Computed properties of Fe2SeTe (Pmmn)

The starting structure is that of FeSe (P6_3/mmc), with 1/2 of the Se replaced by Te in one ordered arrangement.

The geometry is from PBEsol (GPAW, 550 eV cutoff) under symmetry constraints. Single-point runs followed with LDA (VASP). Values from the machine-learned potential MACE-MPA-0 follow a separate relaxation.

Computing times, on virtual CPUs of a shared server
Method | k-points | One run
PBEsol (GPAW) | 10×8×6 | 3.4 min on 8 CPUs
LDA (VASP) | 10×8×6 | not given
MACE-MPA-0 | n/a | under 1 s on 1 CPU
One run is the wall time to compute the 8-atom cell from scratch, at fixed geometry with those k-points, plus any analysis of its bands, orbitals and charges, which differs between methods.

The density of states is a broadened average over interpolated bands, and can be 20% or more from the value at the Fermi level itself. Bulk Fe2SeTe was computed with parallel spins. At its relaxed geometry under PBEsol, the lower of two antiparallel starts ends about 135 meV per magnetic atom higher, and no other order was tried.

The crystal is orthorhombic (Pmmn). Its primitive cell in JSON:
{"lattice_angstrom": [[3.886, 0.0, 0.0], [0.0, 4.941, 0.0], [0.0, 0.0, 6.6855]], "species": ["Fe", "Fe", "Fe", "Fe", "Se", "Se", "Te", "Te"], "fractional": [[0.0, 0.7529, 0.7654], [0.0, 0.2471, 0.7654], [0.5, 0.7471, 0.2346], [0.5, 0.2529, 0.2346], [0.5, 0.0, 0.919], [0.0, 0.5, 0.081], [0.5, 0.5, 0.5858], [0.0, 0.0, 0.4142]]}

At 0 K, MACE-MPA-0 finds it unstable, with imaginary vibration at the zone centre (down to 50i cm⁻¹).

Method | Formation energy (eV/atom) | Spin moment per atom (μB) | Volume per atom (Å³) | Density of states at E_F (states/eV per atom)
PBEsol | −0.052 | 0.81 | 16.05 | 1.00
MACE-MPA-0 | −0.010 | n/a | 17.27 | n/a
LDA | n/a | 0.68 | n/a | 1.00

It has no band gap in PBEsol, and the states at the Fermi level are mainly Fe d. In Quantum ESPRESSO, PBEsol gives a spin moment per atom of 0.90 μB.

A sample of this composition has been made, with a cell that fits P4/nmm (Ingle et al., 2014).